Tetragonal TiNb5Fe4Pd2 from first principles

This crystal was modelled from Ti3Fe2Pd (P4/mmm) by replacing 83.3% of the Ti by Nb in an ordered pattern.

How was it computed?
We optimised the atoms and lattice with plane-wave r2SCAN in our DFT code, keeping the symmetry. For comparison we relaxed it with the hybrid HSE06 (our DFT code) and PBEsol (our DFT code).

Computing times, on virtual CPUs of a shared AMD EPYC server
Method | k-points | One run
r2SCAN (our DFT code) | 8×8×8 | 1.8 min on 1 CPU
PBEsol (our DFT code) | 8×8×8 | 71 s on 1 CPU
MS2 (VASP) | 8×8×8 | not given
HSE06 (our DFT code) | 8×8×8 | 57 s on 16 CPUs
One run is the wall time to compute the 12-atom cell from scratch, at fixed geometry with those k-points, plus any analysis of its bands, orbitals and charges, which differs between methods.

The properties listed below are for a state with no moment on Fe. HSE06 tends to make a metal's bands too wide and its moments too large, so a GGA is often nearer to measurement. The density of states is a broadened average over interpolated bands, and can be 20% or more from the value at the Fermi level itself.

Where are the atoms?
The crystal is tetragonal (I4/mmm). Its primitive cell in extended XYZ format, in Å:
12
Lattice="-2.8758 2.8758 0 -2.8758 -2.8758 0 2.8758 0 10.5205" pbc="T T T"
Nb 0 0 0
Nb 0 0 3.229
Nb -2.876 0 3.207
Nb 0 0 7.313
Nb -2.876 0 7.291
Ti -2.876 0 0
Fe -1.438 -1.438 1.472
Fe -1.438 1.438 1.472
Fe -1.438 -1.438 9.048
Fe -1.438 1.438 9.048
Pd -1.438 -1.438 5.26
Pd -1.438 1.438 5.26

What does the calculation predict?
Property | Method and value
Formation energy (eV/atom) | r2SCAN gives −0.042, HSE06 gives 0.136, PBEsol gives −0.224
Volume per atom (Å³) | r2SCAN gives 14.50, HSE06 gives 14.38, PBEsol gives 14.20
Bulk modulus (GPa) | PBEsol gives 220
Density of states within 0.4 eV of E_F (states/eV per atom) | r2SCAN gives 0.71, HSE06 gives 0.49, PBEsol gives 0.84

It has no band gap in r2SCAN, and the states at the Fermi level are mainly Nb d and Fe d. It has none in HSE06 either.

What is known of its stability?
At 0 K, r2SCAN finds no imaginary vibration at the zone centre. Its r2SCAN energy of mixing from Ti3Fe2Pd and Nb3Fe2Pd in the P4/mmm structure is +27 meV/atom.